Relaxed structures: MgWO4

In MgWO4, one W atom in 4 was replaced by Sc or Sb. All runs used one cell of 24 atoms, in which the atoms and the lattice relaxed.

Sc substituting for W in MgWO4 (P2/c), 1 in 4, spin-polarized, relaxed in r2SCAN (VASP):
24
Lattice="-4.6082 0 -5.0987 4.6894 0 -5.0245 4.6488 -5.7512 0.0371" pbc="T T T"
W 2.412 -3.853 -8.927
Mg 0.071 -0.935 -8.858
O 3.547 -5.008 -8.055
O 3.392 -2.217 -7.873
O 1.438 -3.522 -7.134
O 1.117 -0.735 -7.038
Mg 4.663 -4.8 -6.321
W 2.375 -1.826 -6.309
O 3.634 -0.735 -5.579
O 3.312 -3.522 -5.483
O -0.946 -0.63 -5.531
O -1.202 -3.57 -5.38
O 1.358 -2.217 -4.744
O 1.203 -5.008 -4.562
O 5.826 -5.021 -4.495
O 5.998 -2.305 -4.486
Mg 0.03 -0.93 -3.796
W 2.339 -3.853 -3.69
O 3.532 -5.021 -3.023
O 3.36 -2.305 -3.032
O 1.263 -3.57 -2.213
O 1.007 -0.63 -2.062
Mg 4.696 -4.8 -1.197
Sc 2.335 -2.001 -1.247

Sc substituting for W in MgWO4 (P2/c), 1 in 4, spin-polarized, relaxed in PBEsol (VASP):
24
Lattice="-4.6238 0 -5.0918 4.6903 0 -5.0042 4.6571 -5.7409 0.0438" pbc="T T T"
W 2.408 -3.86 -8.878
Mg 0.058 -0.918 -8.834
O 3.559 -5.004 -8.026
O 3.379 -2.225 -7.875
O 1.4 -3.489 -7.16
O 1.115 -0.748 -6.995
Mg 4.661 -4.789 -6.264
W 2.37 -1.874 -6.288
O 3.626 -0.748 -5.581
O -0.936 -0.657 -5.532
O -1.225 -3.562 -5.364
O 3.34 -3.489 -5.416
O 1.361 -2.225 -4.701
O 1.181 -5.004 -4.55
O 5.828 -5.007 -4.474
O 6.01 -2.275 -4.463
Mg 0.025 -0.924 -3.786
W 2.332 -3.86 -3.699
O 3.536 -5.007 -3.011
O 3.354 -2.275 -3.022
O 1.275 -3.562 -2.208
O 0.986 -0.657 -2.04
Mg 4.703 -4.789 -1.22
Sc 2.337 -1.944 -1.24

Sb substituting for W in MgWO4 (P2/c), 1 in 4, spin-polarized, relaxed in r2SCAN (VASP):
24
Lattice="-4.6094 0 -5.0075 4.7334 0 -4.9745 4.6714 -5.6873 0.0165" pbc="T T T"
W 2.395 -3.863 -8.697
Mg 0.108 -0.943 -8.734
O 3.632 -4.974 -7.99
O 3.443 -2.225 -7.77
O 1.397 -3.458 -7.143
O 1.213 -0.686 -6.985
Mg 4.732 -4.751 -6.244
W 2.413 -1.796 -6.23
O -1.005 -0.666 -5.478
O 3.614 -0.686 -5.476
O -1.248 -3.46 -5.306
O 3.429 -3.458 -5.318
O 1.384 -2.225 -4.69
O 6.046 -2.223 -4.565
O 1.194 -4.974 -4.471
O 5.848 -4.985 -4.479
W 2.431 -3.863 -3.764
Mg 0.046 -0.976 -3.743
O 3.588 -4.985 -2.974
O 3.39 -2.223 -2.888
O 1.341 -3.46 -2.18
O 1.098 -0.666 -2.008
Mg 4.704 -4.751 -1.21
Sb 2.351 -1.95 -1.239

Sb substituting for W in MgWO4 (P2/c), 1 in 4, spin-polarized, relaxed in PBEsol (VASP):
24
Lattice="-4.6214 0 -5.0022 4.7519 0 -4.9749 4.6866 -5.6893 0.0136" pbc="T T T"
W 2.414 -3.863 -8.695
Mg 0.114 -0.94 -8.73
O 3.654 -4.976 -7.99
O 3.452 -2.235 -7.773
O 1.41 -3.452 -7.138
O 1.224 -0.689 -6.979
Mg 4.75 -4.754 -6.236
W 2.425 -1.808 -6.229
O -0.994 -0.663 -5.464
O 3.625 -0.689 -5.479
O -1.255 -3.462 -5.297
O 3.44 -3.452 -5.319
O 1.397 -2.235 -4.685
O 6.07 -2.226 -4.554
O 1.196 -4.976 -4.468
O 5.868 -4.985 -4.476
W 2.436 -3.863 -3.762
Mg 0.049 -0.989 -3.741
O 3.603 -4.985 -2.98
O 3.401 -2.226 -2.902
O 1.353 -3.462 -2.186
O 1.092 -0.663 -2.019
Mg 4.721 -4.754 -1.22
Sb 2.36 -1.924 -1.24
